Relaxed structures: Rb2Cs2PCl

In Rb2Cs2PCl, one Cl atom in 4 was replaced by S or Se. All runs used one cell of 24 atoms, in which the atoms and the lattice relaxed.

S substituting for Cl in Rb2Cs2PCl (R-3m), 1 in 4, spin-polarized, relaxed in PBE (GPAW):
{"group": "R-3m", "cell": {"a": 11.752, "c": 28.555}, "sites": [["Cl", "9d", 0, 0.5, 0.5], ["Cs", "6c", 0, 0, 0.119], ["Cs", "18h", 0.0102, 0.5051, 0.121], ["P", "3a", 0, 0, 0], ["P", "9e", 0, 0.5, 0], ["Rb", "6c", 0, 0, 0.3723], ["Rb", "18h", 0.0063, 0.5032, 0.3634], ["S", "3b", 0, 0, 0.5]]}

Se substituting for Cl in Rb2Cs2PCl (R-3m), 1 in 4, spin-polarized, relaxed in PBE (GPAW):
{"group": "R-3m", "cell": {"a": 11.774, "c": 28.959}, "sites": [["Cl", "9d", 0, 0.5, 0.5], ["Cs", "6c", 0, 0, 0.1173], ["Cs", "18h", 0.0024, 0.5012, 0.1199], ["P", "3a", 0, 0, 0], ["P", "9e", 0, 0.5, 0], ["Rb", "6c", 0, 0, 0.3723], ["Rb", "18h", 0.0067, 0.5034, 0.3619], ["Se", "3b", 0, 0, 0.5]]}
